Zr2Hf2C3N (I4/mmm)

Zr2Hf2C3N was built from ZrTiN2 (P4/mmm; itself made from TiN by substitution) by replacing Ti by Hf, then replacing 75% of the N by C in an ordered pattern.

Method
Structure relaxed by PBEsol in the program VASP. Relaxed separately: the machine-learned potential PET-OMAD-S.

Computing times, on virtual CPUs of a shared server
Method | k-points | One run
PBEsol (VASP) | 9×9×9 | 3.1 min on 1 CPU
PET-OMAD-S | n/a | under 1 s on 1 CPU
One run is the wall time to compute the 8-atom cell from scratch, at fixed geometry with those k-points, plus any analysis of its bands, orbitals and charges, which differs between methods.

The density of states is a broadened average over interpolated bands, and can be 20% or more from the value at the Fermi level itself. The formation energy's elemental references include diamond-cubic C.

Structure
The crystal is tetragonal (I4/mmm). Its primitive cell in extended XYZ format, in Å:
8
Lattice="-3.2588 3.2588 0 -3.2588 -3.2588 0 3.2588 0 4.6155" pbc="T T T"
C 0 0 2.308
C -3.259 0 2.308
C -1.629 -1.629 0
N -1.629 1.629 0
Hf 0 0 0
Hf -3.259 0 0
Zr -1.629 -1.629 2.304
Zr -1.629 1.629 2.312

Properties
Property | PBEsol | PET-OMAD-S
Formation energy (eV/atom) | −1.272 | −1.275
Volume per atom (Å³) | 12.25 | 12.25
Bulk modulus (GPa) | n/a | 228
Density of states within 0.4 eV of E_F (states/eV per atom) | 0.19 | n/a

It has no band gap in PBEsol, and the states at the Fermi level are mainly Hf d, Zr d and C p.

Stability
At 0 K, PET-OMAD-S finds no imaginary vibration in a supercell of 64 atoms. Its PBEsol energy of mixing from ZrHfN2 and ZrHfC2 in the P4/mmm structure is −44 meV/atom.